Relaxed structures: Cd3Hg4Te7

In Cd3Hg4Te7, one Hg atom in 8 (site 2 of 4) was replaced by Ag or Sb. All runs used one cell of 28 atoms, in which the atoms and the lattice relaxed.

Cd3Hg4Te7 (Cm), relaxed in r2SCAN+D4:
{"group": "Cm", "cell": {"a": 32.995, "b": 4.628, "c": 6.534, "beta": 101.42}, "sites": [["Cd", "2a", 0.0001, 0, 0.0005], ["Cd", "2a", 0.0714, 0.5, 0.5712], ["Cd", "2a", 0.2142, 0.5, 0.7145], ["Hg", "2a", 0.1428, 0, 0.1423], ["Hg", "2a", 0.2856, 0, 0.2864], ["Hg", "2a", 0.3572, 0.5, 0.8583], ["Hg", "2a", 0.4287, 0, 0.4293], ["Te", "2a", 0.0002, 0.5, 0.2488], ["Te", "2a", 0.0712, 0, 0.8194], ["Te", "2a", 0.1428, 0.5, 0.3931], ["Te", "2a", 0.2142, 0, 0.9626], ["Te", "2a", 0.2856, 0.5, 0.5364], ["Te", "2a", 0.3572, 0, 0.1079], ["Te", "2a", 0.4287, 0.5, 0.6793]]}

Ag substituting for Hg (site 2 of 4) in Cd3Hg4Te7 (Cm), 1 in 8, relaxed in r2SCAN:
28
Lattice="1.2858 -4.6359 -6.3638 -1.2868 -4.6428 6.3686 -15.297 2.3214 -6.4044" pbc="T T T"
Cd -14.001 -2.313 -12.737
Te -11.987 -2.316 -10.765
Hg -12.33 -4.584 -9.129
Hg -7.872 -4.585 -8.229
Te -14.955 -4.641 -7.983
Te -14.959 0.006 -7.987
Hg -3.293 -4.639 -7.263
Te -10.429 -4.692 -7.046
Cd -15.27 -2.317 -6.389
Te -5.898 -4.641 -6.152
Hg -10.729 -2.318 -5.56
Te -1.313 -4.637 -5.22
Cd -6.215 -2.317 -4.558
Cd -6.206 -6.956 -4.53
Te -13.316 -2.319 -4.338
Cd -1.62 -6.957 -3.619
Cd -1.629 -2.315 -3.621
Te -8.828 -6.959 -3.5
Te -8.815 -2.32 -3.431
Hg -13.619 -4.689 -2.762
Te -4.227 -6.959 -2.503
Te -4.241 -2.32 -2.514
Hg -9.155 -4.688 -1.861
Hg -4.569 -4.637 -0.892
Te -11.715 -4.588 -0.681
Te -7.179 -4.637 0.214
Ag -12.025 -2.323 0.87
Te -2.584 -4.641 1.145

Ag substituting for Hg (site 2 of 4) in Cd3Hg4Te7 (Cm), 1 in 8, relaxed in PBEsol:
28
Lattice="1.2725 -4.5877 -6.2982 -1.2739 -4.5957 6.3036 -15.1348 2.2973 -6.3377" pbc="T T T"
Cd -13.846 -2.29 -12.599
Te -11.844 -2.292 -10.655
Hg -12.204 -4.54 -9.034
Hg -7.784 -4.54 -8.143
Te -14.797 -4.594 -7.898
Te -14.799 0.006 -7.902
Hg -3.253 -4.59 -7.188
Te -10.319 -4.653 -6.969
Cd -15.11 -2.293 -6.321
Te -5.834 -4.594 -6.088
Hg -10.614 -2.294 -5.505
Te -1.296 -4.59 -5.164
Cd -6.15 -6.884 -4.482
Cd -6.15 -2.292 -4.512
Te -13.174 -2.296 -4.293
Cd -1.605 -6.886 -3.579
Cd -1.611 -2.291 -3.582
Te -8.75 -6.887 -3.471
Te -8.723 -2.296 -3.397
Hg -13.479 -4.638 -2.734
Te -4.187 -6.888 -2.478
Te -4.196 -2.297 -2.488
Hg -9.055 -4.637 -1.84
Hg -4.519 -4.59 -0.884
Te -11.593 -4.532 -0.669
Te -7.104 -4.588 0.212
Ag -11.898 -2.299 0.856
Te -2.558 -4.593 1.136

Ag substituting for Hg (site 2 of 4) in Cd3Hg4Te7 (Cm), 1 in 8, relaxed in r2SCAN+D4:
28
Lattice="1.2803 -4.6182 -6.3365 -1.2806 -4.62 6.3377 -15.2302 2.3099 -6.3748" pbc="T T T"
Cd -13.94 -2.309 -12.68
Te -11.934 -2.309 -10.719
Hg -12.276 -4.567 -9.089
Hg -7.837 -4.568 -8.194
Te -14.893 0.004 -7.952
Te -14.888 -4.622 -7.948
Hg -3.279 -4.621 -7.233
Te -10.383 -4.674 -7.015
Cd -15.201 -2.308 -6.361
Te -5.873 -4.622 -6.126
Hg -10.682 -2.309 -5.537
Te -1.308 -4.618 -5.199
Cd -6.177 -6.928 -4.512
Cd -6.19 -2.308 -4.538
Te -13.256 -2.31 -4.317
Cd -1.612 -6.929 -3.606
Cd -1.622 -2.307 -3.606
Te -8.79 -6.928 -3.488
Te -8.777 -2.31 -3.415
Hg -13.559 -4.67 -2.751
Te -4.207 -6.928 -2.495
Te -4.223 -2.31 -2.505
Hg -9.115 -4.669 -1.855
Hg -4.549 -4.616 -0.889
Te -11.664 -4.565 -0.678
Te -7.148 -4.615 0.211
Ag -11.972 -2.31 0.865
Te -2.571 -4.62 1.138

Sb substituting for Hg (site 2 of 4) in Cd3Hg4Te7 (Cm), 1 in 8, relaxed in r2SCAN:
28
Lattice="1.3552 -4.6697 -6.564 -1.3137 -4.6171 6.5346 -15.3278 2.3696 -6.4687" pbc="T T T"
Te -12.019 -2.219 -10.927
Hg -12.506 -4.532 -9.396
Hg -3.198 -4.655 -7.426
Te -10.384 -4.563 -7.368
Cd 1.312 -4.621 -6.45
Te -5.801 -4.654 -6.234
Hg -10.766 -2.302 -5.514
Te -1.288 -4.624 -5.302
Cd -6.175 -2.324 -4.641
Te -13.389 -2.226 -4.387
Cd -1.591 -6.964 -3.712
Cd -1.677 -2.298 -3.701
Te -8.653 -6.965 -3.461
Te -8.779 -2.302 -3.48
Hg -13.992 -4.567 -2.862
Te -4.169 -6.95 -2.513
Te -4.264 -2.293 -2.523
Hg -8.951 -4.63 -1.845
Hg -9.028 0.001 -1.803
Te 0.315 -6.956 -1.599
Te 0.206 -2.258 -1.553
Te -11.7 -4.837 -0.972
Hg -4.507 -4.622 -0.894
Cd -0.002 -4.629 0.004
Te -7.115 -4.612 0.305
Sb -11.838 -2.419 0.644
Te -2.592 -4.605 1.222
Cd -7.423 -2.308 1.947

Sb substituting for Hg (site 2 of 4) in Cd3Hg4Te7 (Cm), 1 in 8, relaxed in PBEsol:
28
Lattice="1.3052 -4.6276 -6.4425 -1.3029 -4.6256 6.4415 -15.1973 2.3164 -6.4162" pbc="T T T"
Te -12.022 -2.302 -10.788
Hg -3.201 -4.624 -7.341
Te -10.32 -4.495 -7.223
Cd 1.239 -4.629 -6.431
Te -5.781 -4.625 -6.157
Hg -10.699 -2.299 -5.398
Te -1.306 -4.626 -5.237
Cd -6.102 -2.313 -4.576
Te -13.303 -2.295 -4.359
Cd -1.627 -6.943 -3.66
Cd -1.64 -2.308 -3.664
Te -8.655 -6.931 -3.422
Te -8.69 -2.297 -3.442
Hg -13.72 -4.584 -2.776
Hg -13.692 -0.002 -2.758
Te -4.192 -6.937 -2.495
Te -4.203 -2.308 -2.499
Hg -8.924 -4.582 -1.82
Hg -8.954 -0.008 -1.812
Te 0.273 -6.941 -1.569
Te 0.256 -2.311 -1.572
Te -11.609 -4.827 -0.859
Hg -4.492 -4.618 -0.902
Cd -0.049 -4.625 0.006
Te -7.07 -4.632 0.284
Sb -11.919 -2.371 0.741
Te -2.597 -4.625 1.2
Cd -7.379 -2.319 1.858
